Relaxed structures: Ti3NiSi4

Hydrostatic pressure was applied to Ti3NiSi4. The atoms and the lattice relaxed at each pressure.

Ti3NiSi4 (Pmm2), unstable to distortion according to a learned potential, relaxed in PBE:
{"group": "Pmm2", "cell": {"a": 3.644, "b": 6.833, "c": 4.598}, "sites": [["Ni", "1d", 0.5, 0.5, 0.4906], ["Si", "2g", 0, 0.2754, 0.4994], ["Si", "2h", 0.5, 0.254, 0.1165], ["Ti", "1a", 0, 0, 0.1016], ["Ti", "1b", 0, 0.5, 0.9703], ["Ti", "1c", 0.5, 0, 0.6115]]}

Ti3NiSi4 (Pmm2), at 4 GPa, relaxed in PBE:
{"group": "Pmm2", "cell": {"a": 3.619, "b": 6.8, "c": 4.512}, "sites": [["Ni", "1d", 0.5, 0.5, 0.4933], ["Si", "2g", 0, 0.2739, 0.5024], ["Si", "2h", 0.5, 0.2538, 0.1143], ["Ti", "1a", 0, 0, 0.0964], ["Ti", "1b", 0, 0.5, 0.9729], ["Ti", "1c", 0.5, 0, 0.6099]]}

Ti3NiSi4 (Pmm2), at 8 GPa, relaxed in PBE:
{"group": "Pmm2", "cell": {"a": 3.598, "b": 6.772, "c": 4.435}, "sites": [["Ni", "1d", 0.5, 0.5, 0.496], ["Si", "2g", 0, 0.2727, 0.5053], ["Si", "2h", 0.5, 0.2538, 0.112], ["Ti", "1a", 0, 0, 0.0919], ["Ti", "1b", 0, 0.5, 0.9757], ["Ti", "1c", 0.5, 0, 0.6079]]}

Ti3NiSi4 (Pmm2), at 16 GPa, relaxed in PBE:
{"group": "Pmm2", "cell": {"a": 3.666, "b": 7.343, "c": 3.719}, "sites": [["Ni", "1d", 0.5, 0.5, 0.5536], ["Si", "2g", 0, 0.2591, 0.5507], ["Si", "2h", 0.5, 0.2585, 0.05], ["Ti", "1a", 0, 0, 0.0494], ["Ti", "1b", 0, 0.5, 0.0517], ["Ti", "1c", 0.5, 0, 0.5498]]}
